Crystal record: K4Li2AlGaP4 (I222)

This crystal was derived from K2LiAlP2 (Ibam) by replacing 50% of the Al by Ga in an ordered pattern.

How was it computed?
Structure relaxed by PBEsol in the program VASP. Also run on that structure: the hybrid HSE06 (VASP). Relaxed separately: the machine-learned potential PET-OMAD-S and r2SCAN (VASP).

Computing times, on virtual CPUs of a shared Intel Xeon server
Method | k-points | One run
PBEsol (VASP) | 4×4×4 | 4.2 min on 1 CPU
r2SCAN (VASP) | 4×4×4 | 1.9 min on 4 CPUs
r2SCAN-L (VASP) | 4×4×4 | 8.5 min on 12 CPUs
HSEsol (VASP) | 3×3×3 | 4.3 min on 16 CPUs
HSE06 (VASP) | 3×3×3 | 4.6 min on 16 CPUs
PET-OMAD-S | n/a | under 1 s on 1 CPU
One run is the wall time to compute the 12-atom cell from scratch, at fixed geometry with those k-points, plus any analysis of its bands, orbitals and charges, which differs between methods. Semilocal runs correct the energies, forces and stresses of HSEsol (VASP) and HSE06 (VASP) for a coarse k-mesh, and a single run's time leaves them out.

The formation energy's elemental references include orthorhombic P. The HSE06 k-mesh is coarse, which can put its gap about 0.05 eV off.

Where are the atoms?
Orthorhombic, I222 (No. 23), with a = 6.080 Å, b = 6.083 Å, c = 14.665 Å
Li 2a (0, 0, 0), 2d (0, 1/2, 0)
Ga 2b (1/2, 0, 0)
Al 2c (0, 0, 1/2)
P 8k (0.223, 0.248, 0.4099)
K 8k (0.230, 0.247, 0.1730)

What does the calculation predict?
Property | Method and value
Band gap (eV) | PBEsol gives 1.67, HSE06 gives 2.54, r2SCAN gives 2.00
Formation energy (eV/atom) | PBEsol gives −0.606, PET-OMAD-S gives −0.609, r2SCAN gives −0.738
Volume per atom (Å³) | PBEsol gives 22.60, PET-OMAD-S gives 22.57, r2SCAN gives 23.02
Mean static permittivity | PBEsol gives 11.2
Bulk modulus (GPa) | PBEsol gives 30, PET-OMAD-S gives 29
Harmonic-mean electron mass (m_e) | PBEsol gives 0.679, HSE06 gives 0.685, r2SCAN gives 0.677
Harmonic-mean hole mass (m_e) | r2SCAN gives 1.97
Mean electronic permittivity | PBEsol gives 6.36
Shear modulus (GPa) | PBEsol gives 20, PET-OMAD-S gives 20

In PBEsol the gap is indirect; the valence edge is mainly P p.

What is known of its stability?
At 0 K, PBEsol finds no imaginary vibration at the zone centre.